Crystal record: Mn2FePt2CoAl2 (P-4m2)

This crystal was modelled from Hf2FeIr2CoGa2 (P-4m2) by replacing Hf by Mn, then replacing Ga by Al, then replacing Ir by Pt.

We optimised the atoms and lattice with plane-wave PBEsol in our DFT code, keeping the symmetry. For comparison we relaxed it with the machine-learned potential PET-OMat-S and r2SCAN (our DFT code).

Computing times, on virtual CPUs of a shared AMD EPYC server
Method | k-points | One run
PBEsol (our DFT code) | 10×10×7 | 2.4 min on 1 CPU
TM (VASP) | 10×10×7 | not given
r2SCAN (our DFT code) | 10×10×7 | 1.9 min on 1 CPU
PET-OMat-S | n/a | under 1 s on 1 CPU
PBEsol+DMFT (w2dynamics) | 10×10×8 | not given
One run is the wall time to compute the 8-atom cell from scratch, at fixed geometry with those k-points, plus any analysis of its bands, orbitals and charges, which differs between methods. DMFT's k-points and times are for primitive cells, which can have fewer atoms, and one run covers its bands and all the iterations of its loop.

The formation energy's elemental references include antiferromagnetic fcc Mn. Bulk Mn2FePt2CoAl2 was computed with parallel spins. At its relaxed geometry under PBEsol, one antiparallel start ends about 75 meV per magnetic atom higher, and no other order was tried. A review of the runs doubts the spin moment per atom from r2SCAN (our DFT code), as the run may have ended in a false, metastable or unconverged electronic or spin state.

data_Mn2FePt2CoAl2
_symmetry_space_group_name_H-M 'P-4m2'
_symmetry_Int_Tables_number 115
_cell_length_a 4.17
_cell_length_b 4.17
_cell_length_c 5.884
_cell_angle_alpha 90
_cell_angle_beta 90
_cell_angle_gamma 90
loop_
_atom_site_label
_atom_site_fract_x
_atom_site_fract_y
_atom_site_fract_z
Fe1 0 0 0
Co1 0.5 0.5 0.5
Al1 0.5 0 0.2492
Mn1 0 0.5 0.2482
Pt1 0.5 0.5 0
Pt2 0 0 0.5

Property | PBEsol | PET-OMat-S | r2SCAN
Formation energy (eV/atom) | −0.460 | −0.512 | n/a
Spin moment per atom (μB) | 1.13 | n/a | 1.42
Volume per atom (Å³) | 12.79 | 13.25 | n/a
Bulk modulus (GPa) | 208 | 186 | n/a

It has no band gap in PBEsol, and the states at the Fermi level are mainly Fe d and Mn d. The hybrid HSE06 in our DFT code has no result, as its electronic state failed the program's own checks. The hybrid HSE06 in the program VASP has no result, as it failed a test of convergence. Dynamical mean-field theory (PBEsol+DMFT in w2dynamics; U = 7.3 eV and J = 0.88 eV on Co d; U = 6.6 eV and J = 0.82 eV on Fe d; U = 6 eV and J = 0.76 eV on Mn d) describes the paramagnet at 600 K. Such results depend on U and J. The paramagnet is a bad metal, in which d electrons of Mn scatter too strongly to form quasiparticles, so it has no mass enhancement. It has unscreened d moments of up to 3.5 μB.

At 0 K, PBEsol finds no imaginary vibration at the zone centre, though r2SCAN finds it unstable, with imaginary vibration at the zone centre (down to 316i cm⁻¹).